Relaxed structures: SrCu4As2

Biaxial strain was applied to SrCu4As2 in the (0001) plane. Positive strain is tensile. The atoms and the rest of the lattice relaxed, so that the only stress is the imposed one.

SrCu4As2 (R-3m), -1% biaxial strain in the (0001) plane, relaxed in r2SCAN (VASP):
{"group": "R-3m", "cell": {"a": 4.12, "c": 23.775}, "sites": [["As", "6c", 0, 0, 0.2476], ["Cu", "6c", 0, 0, 0.1451], ["Cu", "6c", 0, 0, 0.4408], ["Sr", "3a", 0, 0, 0]]}

SrCu4As2 (R-3m), -1% biaxial strain in the (0001) plane, relaxed in PBEsol (GPAW):
{"group": "R-3m", "cell": {"a": 4.098, "c": 23.574}, "sites": [["As", "6c", 0, 0, 0.2482], ["Cu", "6c", 0, 0, 0.1448], ["Cu", "6c", 0, 0, 0.4409], ["Sr", "3a", 0, 0, 0]]}

SrCu4As2 (R-3m), -2% biaxial strain in the (0001) plane, relaxed in r2SCAN (VASP):
{"group": "R-3m", "cell": {"a": 4.078, "c": 23.938}, "sites": [["As", "6c", 0, 0, 0.2477], ["Cu", "6c", 0, 0, 0.1455], ["Cu", "6c", 0, 0, 0.4407], ["Sr", "3a", 0, 0, 0]]}

SrCu4As2 (R-3m), -2% biaxial strain in the (0001) plane, relaxed in PBEsol (GPAW):
{"group": "R-3m", "cell": {"a": 4.056, "c": 23.758}, "sites": [["As", "6c", 0, 0, 0.2483], ["Cu", "6c", 0, 0, 0.1453], ["Cu", "6c", 0, 0, 0.4408], ["Sr", "3a", 0, 0, 0]]}

SrCu4As2 (R-3m), -3% biaxial strain in the (0001) plane, relaxed in r2SCAN (VASP):
{"group": "R-3m", "cell": {"a": 4.036, "c": 24.13}, "sites": [["As", "6c", 0, 0, 0.2478], ["Cu", "6c", 0, 0, 0.1459], ["Cu", "6c", 0, 0, 0.4408], ["Sr", "3a", 0, 0, 0]]}

SrCu4As2 (R-3m), -3% biaxial strain in the (0001) plane, relaxed in PBEsol (GPAW):
{"group": "R-3m", "cell": {"a": 4.015, "c": 23.964}, "sites": [["As", "6c", 0, 0, 0.2485], ["Cu", "6c", 0, 0, 0.1458], ["Cu", "6c", 0, 0, 0.4408], ["Sr", "3a", 0, 0, 0]]}

SrCu4As2 (R-3m), -3% biaxial strain in the (0001) plane, other dimensions held, relaxed in r2SCAN (VASP):
{"group": "R-3m", "cell": {"a": 4.036, "c": 23.61}, "sites": [["As", "6c", 0, 0, 0.2485], ["Cu", "6c", 0, 0, 0.1453], ["Cu", "6c", 0, 0, 0.4406], ["Sr", "3a", 0, 0, 0]]}

SrCu4As2 (R-3m), -3% biaxial strain in the (0001) plane, other dimensions held, relaxed in PBEsol (GPAW):
{"group": "R-3m", "cell": {"a": 4.015, "c": 23.408}, "sites": [["As", "6c", 0, 0, 0.2492], ["Cu", "6c", 0, 0, 0.1451], ["Cu", "6c", 0, 0, 0.4404], ["Sr", "3a", 0, 0, 0]]}
